Sr2CaI6 (C2/m)

The starting structure is a calculated one from the Alexandria database (agm005588486).

Method
We optimised the atoms and lattice with plane-wave HSE06+D3 in VASP, keeping the symmetry. For comparison we relaxed it with r2SCAN+D3(BJ) (VASP) and the machine-learned potential PET-OMat-S+D3(BJ).

Computing times, on virtual CPUs of a shared Intel Xeon server
Method | k-points | One run
HSE06+D3 (VASP) | 4×2×4 | not given
r2SCAN+D3(BJ) (VASP) | 5×3×5 | not given
GLLB-SC (GPAW) | 5×3×5 | 14 min on 2 CPUs
TASK (GPAW) | 5×3×5 | 14 min on 4 CPUs
r2SCAN0 (VASP) | 3×2×3 | not given
PET-OMat-S+D3(BJ) | n/a | under 1 s on 1 CPU
One run is the wall time to compute the 9-atom cell from scratch, at fixed geometry with those k-points, plus any analysis of its bands, orbitals and charges, which differs between methods. Semilocal runs correct the energies, forces and stresses of HSE06+D3 (VASP) for a coarse k-mesh, and a single run's time leaves them out.

Spin-orbit coupling is left out of the properties listed below, though the crystal holds I. The formation energy's elemental references include the I2 molecule. HSE06+D3 (VASP): In tests on layered crystals, this functional mostly had a layer's own lattice within 1%, but put the layers 2 to 3% too far apart. The HSE06+D3 k-mesh is coarse, which can put its gap about 0.05 eV off.

Structure
The crystal is monoclinic (C2/m). Its primitive cell in extended XYZ format, in Å:
9
Lattice="0 4.7022 0 -1.6723 0 8.8794 9.8588 -2.3511 0.2315" pbc="T T T"
Ca 0 0 0
Sr 5.478 0 6.114
Sr 2.708 2.351 2.997
I 3.062 0 0.738
I 5.125 2.351 8.373
I 2.301 0 5.245
I 5.885 2.351 3.866
I 9.411 0 2.322
I -1.224 2.351 6.789

Sr has 6 I at 3.28 to 3.29 Å; Ca has 6 I at 3.15 to 3.18 Å.

Stability
At 0 K, PET-OMat-S+D3(BJ) finds no imaginary vibration in a supercell of 36 atoms.

Properties
Property | HSE06+D3 | r2SCAN+D3(BJ) | PET-OMat-S+D3(BJ)
Band gap (eV) | 4.74 | 4.02 | n/a
Formation energy (eV/atom) | n/a | −2.166 | −1.993
Volume per atom (Å³) | 45.94 | 44.28 | 43.07
Bulk modulus (GPa) | n/a | n/a | 13
Harmonic-mean hole mass (m_e) | n/a | 0.80 | n/a

In HSE06+D3 the gap is indirect; the valence edge is mainly I p; the conduction edge is mainly Sr d and Ca d. GLLB-SC in the program GPAW disagrees on the band gap, giving 6.42 eV.